Relaxed structures: VO2

The outermost plane of O on both faces of a (100) film of VO2 was replaced by S or Se. The film has 12 atoms in its cell. They relaxed, at the in-plane lattice that an earlier step gave it.

A (100) film of VO2, about 9 Å thick, spin-polarized, relaxed in PBE (GPAW):
12
Lattice="4.579 0 0 0 2.8397 0 0 0 21.7185" pbc="T T F"
O 3.968 1.42 6.409
V 4.412 0 7.462
O 1.001 1.42 8.18
O 3.225 0 8.761
V 2.173 1.42 9.719
O 1.249 0 10.583
O 3.538 1.42 11.136
V 4.462 0 12
O 0.935 1.42 12.958
O 3.29 0 13.539
V 2.122 1.42 14.256
O 1.678 0 15.309

A (100) film of VO2, about 9 Å thick, with S for the outermost O, spin-polarized, relaxed in PBE (GPAW):
12
Lattice="4.579 0 0 0 2.8397 0 0 0 21.8267" pbc="T T F"
S 3.848 1.42 5.917
V 4.484 0 7.568
O 1.032 1.42 8.185
O 3.233 0 8.82
V 2.194 1.42 9.785
O 1.236 0 10.624
O 3.526 1.42 11.203
V 4.483 0 12.041
O 0.943 1.42 13.007
O 3.321 0 13.642
V 2.194 1.42 14.259
S 1.558 0 15.909

A (100) film of VO2, about 9 Å thick, with Se for the outermost O, spin-polarized, relaxed in PBE (GPAW):
12
Lattice="4.579 0 0 0 2.8397 0 0 0 21.8267" pbc="T T F"
Se 3.773 1.42 5.715
V 4.502 0 7.564
O 1.025 1.42 8.198
O 3.242 0 8.794
V 2.222 1.42 9.792
O 1.263 0 10.634
O 3.552 1.42 11.193
V 4.511 0 12.035
O 0.953 1.42 13.032
O 3.315 0 13.629
V 2.213 1.42 14.263
Se 1.483 0 16.112
